Relaxed structures: AgSbGa2S5

Sheets with different numbers of (0001) layers were taken from layered AgSbGa2S5, stacked as in the bulk. Indices refer to the conventional cell of the ordered crystal (P3m1). Each sheet stands free in vacuum, and its atoms and in-plane lattice relaxed.

A sheet of AgSbGa2S5 (P3m1), 1 layer, relaxed in rev-vdW-DF2 (VASP):
9
Lattice="3.8081 0 0 -1.904 3.2979 0 0 0 25.6714" pbc="T T F"
S 0 2.199 6.488
Ga 1.904 1.099 7.46
S 1.904 1.099 9.672
Ag 0 2.199 10.839
S 0 0 12.646
Sb 1.904 1.099 14.252
S 0 2.199 16.015
Ga 0 2.199 18.264
S 1.904 1.099 19.21

A sheet of AgSbGa2S5 (P3m1), 2 layers, relaxed in rev-vdW-DF2 (VASP):
18
Lattice="3.8093 0 0 -1.9046 3.2989 0 0 0 41.3759" pbc="T T F"
S 0 2.199 6.435
Ga 1.905 1.1 7.408
S 1.905 1.1 9.62
Ag 0 2.199 10.785
S 0 0 12.601
Sb 1.905 1.1 14.207
S 0 2.199 15.962
Ga 0 2.199 18.217
S 1.905 1.1 19.149
S 0 2.199 22.227
Ga 1.905 1.1 23.216
S 1.905 1.1 25.418
Ag 0 2.199 26.604
S 0 0 28.403
Sb 1.905 1.1 30.011
S 0 2.199 31.772
Ga 0 2.199 34.025
S 1.905 1.1 34.97
